Relaxed structures: Zn2As2O7

In Zn2As2O7, a fraction x of the Zn atoms was replaced by Cd. Every composition used one cell of 22 atoms with 4 of these sites, and the atoms and the lattice relaxed.

Zn3CdAs4O14 (P1), relaxed in PBEsol (VASP):
22
Lattice="4.813 0.0241 0.1882 -0.7642 5.4689 -0.1919 -1.9531 -2.6584 10.3483" pbc="T T T"
O 0.777 3.154 0.456
O 3.08 4.795 0.476
Cd 4.378 1.361 1.192
As 2.005 3.86 1.402
O 1.926 -0.312 2.448
O 2.794 2.772 2.433
O 0.178 1.506 3.113
As 1.106 0.303 3.893
Zn -1.308 2.617 4.162
O 0.157 -0.901 4.629
O 2.389 0.882 4.861
O 2.086 3.542 5.61
O -0.184 1.73 5.676
Zn -1.214 -0.083 6.071
As 1.011 2.59 6.554
O 0.81 -1.559 7.404
O 1.73 1.577 7.661
O -1.006 0.093 8.069
As 0.04 -1.001 8.888
Zn -2.286 1.341 9.252
O -0.769 -2.229 9.727
O 1.305 -0.352 9.816

ZnCdAs2O7 (P1), relaxed in PBEsol (VASP):
22
Lattice="4.8031 0.068 0.2593 -0.7148 5.4909 -0.2163 -1.8308 -2.7071 10.5906" pbc="T T T"
O 0.786 3.17 0.548
O 3.099 4.844 0.454
Cd -0.4 1.308 1.049
As 2.042 3.908 1.421
O 1.957 -0.211 2.43
O 2.833 2.879 2.505
O 0.136 1.48 3.178
As 1.131 0.299 3.916
Zn -1.236 2.638 4.183
O 0.273 -0.95 4.667
O 2.384 0.951 4.859
O 2.184 3.49 5.749
O -0.129 1.816 5.843
Cd -1.315 -0.045 6.345
As 1.127 2.554 6.716
O 1.042 -1.565 7.725
O 1.918 1.525 7.8
O -0.779 0.126 8.474
As 0.216 -1.054 9.211
Zn -2.152 1.285 9.479
O -0.642 -2.303 9.962
O 1.469 -0.403 10.154

ZnCd3As4O14 (P1), relaxed in PBEsol (VASP):
22
Lattice="4.8546 0.0697 0.244 -0.7207 5.5931 -0.2198 -1.8889 -2.7639 10.7385" pbc="T T T"
O 0.842 3.216 0.602
O 3.062 5.009 0.571
Cd -0.369 1.379 1.073
As 2.032 4.023 1.503
O 1.801 -0.263 2.477
O 2.844 3.004 2.581
O 0.04 1.493 3.245
As 1.055 0.314 3.963
Zn 3.555 2.785 4.484
O 0.203 -0.916 4.77
O 2.307 0.998 4.883
O 2.129 3.56 5.742
O -0.252 1.959 5.942
Cd 3.495 0.012 6.581
As 1.139 2.553 6.711
O 1.957 1.401 7.65
O 1.37 -1.789 8.088
O -0.633 0.017 8.438
As 0.282 -1.12 9.312
Cd -2.187 1.322 9.529
O -0.683 -2.248 10.119
O 1.427 -0.414 10.349
